Relaxed structures: AgCu6In

One point defect at a time was put into AgCu6In: H interstitial; O interstitial. The perfect cell has 24 atoms. Its lattice was held, and the atoms relaxed.

A neutral H interstitial in AgCu6In (P-6m2), 24-atom cell, relaxed in r2SCAN:
{"group": "R3", "cell": {"a": 9.29, "c": 12.892}, "sites": [["Ag", "9b", 0.0017, 0.3336, 0.6641], ["Cu", "9b", 0.0003, 0.1639, 0.4985], ["Cu", "9b", 0.001, 0.16, 0.1639], ["Cu", "9b", 0.0014, 0.8435, 0.997], ["Cu", "9b", 0.1581, 0.157, 0.6633], ["Cu", "9b", 0.1596, 0.0011, 0.8303], ["Cu", "9b", 0.1619, 0.1613, 0.3284], ["H", "3a", 0, 0, 0.4143], ["In", "9b", 0.0007, 0.6653, 0.4964]]}

A neutral H interstitial in AgCu6In (P-6m2), 24-atom cell, relaxed in PBEsol:
{"group": "R3", "cell": {"a": 9.232, "c": 12.831}, "sites": [["Ag", "9b", 0.0016, 0.3337, 0.3371], ["Cu", "9b", 0.0002, 0.1646, 0.1715], ["Cu", "9b", 0.0009, 0.1606, 0.8369], ["Cu", "9b", 0.0012, 0.843, 0.67], ["Cu", "9b", 0.1584, 0.1574, 0.3363], ["Cu", "9b", 0.1603, 0.0009, 0.5033], ["Cu", "9b", 0.1619, 0.1615, 0.0015], ["H", "3a", 0, 0, 0.0887], ["In", "9b", 0.0007, 0.6655, 0.1694]]}

A neutral O interstitial in AgCu6In (P-6m2), 24-atom cell, relaxed in r2SCAN:
{"group": "R3", "cell": {"a": 9.29, "c": 12.892}, "sites": [["Ag", "9b", 0.0009, 0.3355, 0.0186], ["Cu", "9b", 0.0001, 0.8439, 0.3503], ["Cu", "9b", 0.0002, 0.8223, 0.6767], ["Cu", "9b", 0.0002, 0.8433, 0.0168], ["Cu", "9b", 0.0022, 0.1601, 0.5159], ["Cu", "9b", 0.1572, 0.4893, 0.524], ["Cu", "9b", 0.1593, 0.0016, 0.1838], ["In", "9b", 0.0019, 0.6716, 0.1819], ["O", "3a", 0, 0, 0.7629]]}

A neutral O interstitial in AgCu6In (P-6m2), 24-atom cell, relaxed in PBEsol:
{"group": "R3", "cell": {"a": 9.232, "c": 12.831}, "sites": [["Ag", "9b", 0.0006, 0.3359, 0.6721], ["Cu", "9b", 0.0005, 0.8431, 0.67], ["Cu", "9b", 0.0007, 0.8233, 0.3297], ["Cu", "9b", 0.0017, 0.1601, 0.1694], ["Cu", "9b", 0.156, 0.4881, 0.1774], ["Cu", "9b", 0.1568, 0.1564, 0.0034], ["Cu", "9b", 0.1596, 0.001, 0.8371], ["In", "9b", 0.0012, 0.6709, 0.8348], ["O", "3a", 0, 0, 0.4182]]}
